Computed properties of ZrTiAl2Sb2 (F222)

The starting structure is that of TiSi2 (Fddd), with half of the Ti replaced by Zr and Si replaced by equal parts of Al and Sb in one ordered arrangement.

We optimised the atoms and lattice with plane-wave r2SCAN in VASP, keeping the symmetry. We then ran PBEsol (ABINIT) on the result. For comparison we relaxed it with PBE (VASP) and the machine-learned potential SevenNet-l3i5.

Computing times, on virtual CPUs of a shared server
Method | k-points | One run
r2SCAN (VASP) | 9×9×9 | not given
r2SCAN (GPAW) | 9×9×9 | 6.4 min on 8 CPUs
PBE (VASP) | 9×9×9 | not given
PBEsol (ABINIT) | 9×9×9 | not given
LAK (VASP) | 9×9×9 | not given
SevenNet-l3i5 | n/a | under 1 s on 1 CPU
One run is the wall time to compute the 6-atom cell from scratch, at fixed geometry with those k-points, plus any analysis of its bands, orbitals and charges, which differs between methods.

The density of states is a broadened average over interpolated bands, and can be 20% or more from the value at the Fermi level itself. The k-mesh alone can make changes of about 3% in the density of states, so its trend here is hardly resolved.

{"space_group": "F222 (No. 22)", "abc_angstrom": [5.428, 9.265, 9.432], "angles": [90, 90, 90], "sites": [["Al", "8f", 0, 0.1797, 0], ["Ti", "4b", 0, 0, 0.5], ["Zr", "4d", 0.25, 0.25, 0.75], ["Sb", "8i", 0.25, 0.0839, 0.25]]}

At 0 K, local-orbital rev-vdW-DF2 in the program CP2K finds no imaginary vibration at the zone centre.

Formation energy (eV/atom): r2SCAN gives −0.393, PBE gives −0.373, SevenNet-l3i5 gives −0.417
Bulk modulus (GPa): SevenNet-l3i5 gives 116
Density of states within 0.4 eV of E_F (states/eV per atom): r2SCAN gives 0.41, PBE gives 0.47, PBEsol gives 0.46
Shear modulus (GPa): SevenNet-l3i5 gives 41

Local-orbital rev-vdW-DF2 in the program CP2K disagrees on the shear modulus, giving 58 GPa.